Relaxed structures: CoAgCu

In CoAgCu, one Co atom in 9 was replaced by Mn, Fe or Ru. All runs used one cell of 27 atoms, in which the atoms and the lattice relaxed.

Mn substituting for Co in CoAgCu (P3m1), 1 in 9, spin-polarized, not the ground state, relaxed in PBEsol:
{"group": "R3m", "cell": {"a": 7.948, "c": 19.413}, "sites": [["Ag", "9b", 0.11, 0.555, 0.224], ["Ag", "9b", 0.111, 0.222, 0.8855], ["Ag", "9b", 0.1111, 0.2221, 0.2233], ["Co", "3a", 0, 0, 0.0035], ["Co", "3a", 0, 0, 0.3402], ["Co", "18c", 0.001, 0.347, 0.6717], ["Cu", "9b", 0.2185, 0.437, 0.4382], ["Cu", "9b", 0.2207, 0.1103, 0.4418], ["Cu", "9b", 0.2217, 0.1108, 0.1052], ["Mn", "3a", 0, 0, 0.6723]]}

Fe substituting for Co in CoAgCu (P3m1), 1 in 9, spin-polarized, not the ground state, relaxed in PBEsol:
{"group": "R3m", "cell": {"a": 7.921, "c": 19.427}, "sites": [["Ag", "9b", 0.222, 0.444, 0.7773], ["Ag", "9b", 0.2221, 0.111, 0.779], ["Ag", "9b", 0.2222, 0.1111, 0.4439], ["Co", "3a", 0, 0, 0.3275], ["Co", "3a", 0, 0, 0.662], ["Co", "18c", 0.005, 0.3339, 0.3282], ["Cu", "9b", 0.1087, 0.5543, 0.5611], ["Cu", "9b", 0.1109, 0.2218, 0.2264], ["Cu", "9b", 0.111, 0.222, 0.5609], ["Fe", "3a", 0, 0, 0.9949]]}

Ru substituting for Co in CoAgCu (P3m1), 1 in 9, spin-polarized, not the ground state, relaxed in PBEsol:
{"group": "R3m", "cell": {"a": 7.925, "c": 19.513}, "sites": [["Ag", "9b", 0.1103, 0.5552, 0.22], ["Ag", "9b", 0.111, 0.5555, 0.5562], ["Ag", "9b", 0.1111, 0.2222, 0.2225], ["Co", "3a", 0, 0, 0.0055], ["Co", "3a", 0, 0, 0.3385], ["Co", "18c", 0.0005, 0.3324, 0.0051], ["Cu", "9b", 0.2205, 0.4409, 0.4406], ["Cu", "9b", 0.2217, 0.4433, 0.1054], ["Cu", "9b", 0.2217, 0.1108, 0.1064], ["Ru", "3a", 0, 0, 0.6717]]}
